Relaxed structures: CdZnSnO4

In CdZnSnO4, every Sn atom was replaced by Si, Ge or Pb. Each began in the structure of CdZnSnO4, and the atoms and the lattice relaxed within its symmetry.

CdZnSnO4 (Pmma), relaxed in PBE:
{"group": "Pmma", "cell": {"a": 6.256, "b": 3.298, "c": 9.056}, "sites": [["Cd", "2d", 0, 0.5, 0.5], ["O", "2e", 0.25, 0, 0.4508], ["O", "2e", 0.25, 0, 0.9953], ["O", "4j", 0.0266, 0.5, 0.2367], ["Sn", "2e", 0.25, 0, 0.2163], ["Zn", "2f", 0.25, 0.5, 0.8835]]}

CdZnGeO4 (Pmma), relaxed in PBE:
{"group": "Pmma", "cell": {"a": 6.125, "b": 3.145, "c": 8.842}, "sites": [["Cd", "2d", 0, 0.5, 0.5], ["Ge", "2e", 0.25, 0, 0.2172], ["O", "2e", 0.25, 0, 0.014], ["O", "2e", 0.25, 0, 0.4357], ["O", "4j", 0.0356, 0.5, 0.2328], ["Zn", "2f", 0.25, 0.5, 0.8888]]}

CdZnGeO4 (Pmma), held on the lattice of CdZnSnO4, relaxed in PBE:
{"group": "Pmma", "cell": {"a": 6.256, "b": 3.298, "c": 9.056}, "sites": [["Cd", "2d", 0, 0.5, 0.5], ["Ge", "2e", 0.25, 0, 0.2178], ["O", "2e", 0.25, 0, 0.016], ["O", "2e", 0.25, 0, 0.4327], ["O", "4j", 0.0364, 0.5, 0.2322], ["Zn", "2f", 0.25, 0.5, 0.8956]]}
